Relaxed structures: Ba2GeO4

In Ba2GeO4, a fraction x of the Ge atoms was replaced by Sn. Every composition used one cell of 14 atoms with 2 of these sites, and the atoms and the lattice relaxed.

Ba2GeO4 (Ama2), relaxed in HSE06 (VASP):
{"group": "Ama2", "cell": {"a": 8.188, "b": 10.109, "c": 6.07}, "sites": [["Ba", "4a", 0, 0, 0.9963], ["Ba", "4b", 0.25, 0.167, 0.4957], ["Ge", "4b", 0.25, 0.3136, 0.0053], ["O", "4b", 0.25, 0.1491, 0.9102], ["O", "4b", 0.25, 0.4238, 0.7789], ["O", "8c", 0.0769, 0.3314, 0.1743]]}

Ba2GeO4 (Ama2), relaxed in PBEsol (VASP):
{"group": "Ama2", "cell": {"a": 8.131, "b": 10.004, "c": 6.041}, "sites": [["Ba", "4a", 0, 0, 0.9991], ["Ba", "4b", 0.25, 0.167, 0.4942], ["Ge", "4b", 0.25, 0.3129, 0.0052], ["O", "4b", 0.25, 0.1461, 0.9067], ["O", "4b", 0.25, 0.4255, 0.7766], ["O", "8c", 0.0741, 0.3292, 0.1765]]}

Ba4SnGeO8 (Pm), relaxed in PBEsol (VASP):
{"group": "Pm", "cell": {"a": 5.819, "b": 8.223, "c": 5.97, "beta": 116.74}, "sites": [["Ba", "1a", 0.3379, 0, 0.6657], ["Ba", "1b", 0.6582, 0.5, 0.3127], ["Ba", "2c", 0.0019, 0.2442, 0.9917], ["Ge", "1a", 0.7018, 0, 0.3212], ["O", "1a", 0.3628, 0, 0.2204], ["O", "1a", 0.7659, 0, 0.0577], ["O", "1b", 0.0033, 0.5, 0.7467], ["O", "1b", 0.1985, 0.5, 0.3203], ["O", "2c", 0.5058, 0.3092, 0.8717], ["O", "2c", 0.8588, 0.1731, 0.5066], ["Sn", "1b", 0.3086, 0.5, 0.6852]]}

Ba4SnGeO8 (Pm), relaxed in r2SCAN (VASP):
{"group": "Pm", "cell": {"a": 5.862, "b": 8.294, "c": 6.01, "beta": 116.63}, "sites": [["Ba", "1a", 0.3402, 0, 0.6667], ["Ba", "1b", 0.6586, 0.5, 0.3144], ["Ba", "2c", 0.0023, 0.2442, 0.9925], ["Ge", "1a", 0.7019, 0, 0.321], ["O", "1a", 0.3659, 0, 0.2185], ["O", "1a", 0.7677, 0, 0.0611], ["O", "1b", 0.0066, 0.5, 0.7475], ["O", "1b", 0.1979, 0.5, 0.3239], ["O", "2c", 0.504, 0.3109, 0.8684], ["O", "2c", 0.8549, 0.1714, 0.5047], ["Sn", "1b", 0.3085, 0.5, 0.6856]]}

Ba2SnO4 (Ama2), relaxed in PBEsol (VASP):
{"group": "Ama2", "cell": {"a": 8.293, "b": 10.131, "c": 6.307}, "sites": [["Ba", "4a", 0, 0, 0.9955], ["Ba", "4b", 0.25, 0.1694, 0.4933], ["O", "4b", 0.25, 0.128, 0.8816], ["O", "4b", 0.25, 0.4416, 0.7739], ["O", "8c", 0.062, 0.3121, 0.1944], ["Sn", "4b", 0.25, 0.3075, 0.0019]]}

Ba2SnO4 (Ama2), relaxed in r2SCAN (VASP):
{"group": "Ama2", "cell": {"a": 8.367, "b": 10.194, "c": 6.367}, "sites": [["Ba", "4a", 0, 0, 0.9959], ["Ba", "4b", 0.25, 0.1691, 0.4947], ["O", "4b", 0.25, 0.1293, 0.8836], ["O", "4b", 0.25, 0.4393, 0.7753], ["O", "8c", 0.0638, 0.3128, 0.1917], ["Sn", "4b", 0.25, 0.3073, 0.0022]]}
